Computed properties of Mo4O2Se3Te3 (Pm)

This crystal was derived from Mo4S2Se3Te3 (Pm; itself made from MoTe2 by substitution) by replacing S by O.

Structure relaxed by rev-vdW-DF2 in the program VASP. Also run on that structure: r2SCAN (GPAW).

Computing times, on virtual CPUs of a shared server
Method | k-points | One run
rev-vdW-DF2 (VASP) | 5×9×2 | not given
r2SCAN (GPAW) | 5×9×2 | 11 min on 8 CPUs
One run is the wall time to compute the 12-atom cell from scratch, at fixed geometry with those k-points, plus any analysis of its bands, orbitals and charges, which differs between methods.

The density of states is a broadened average over interpolated bands, and can be 20% or more from the value at the Fermi level itself.

Formation energy (eV/atom): rev-vdW-DF2 gives −0.655
Volume per atom (Å³): rev-vdW-DF2 gives 20.32
Density of states within 0.4 eV of E_F (states/eV per atom): rev-vdW-DF2 gives 0.37, r2SCAN gives 0.30

It has no band gap in rev-vdW-DF2, and the states at the Fermi level are mainly Mo d.

The crystal is monoclinic (Pm). Its primitive cell in extended XYZ format, in Å:
12
Lattice="5.6406 0 -0.0711 0 3.247 0 -0.6265 0 13.323" pbc="T T T"
O 3.175 0 0.928
O 0.369 0 5.701
Se 3.159 1.623 4.518
Se 2.213 0 8.206
Se 5.048 1.623 7.996
Mo 1.44 1.623 6.431
Mo 3.86 0 6.354
Mo 1.087 0 0.281
Mo 4.192 1.623 0.255
Te 1.508 1.623 11.623
Te 0.348 1.623 2.365
Te 4.312 0 11.532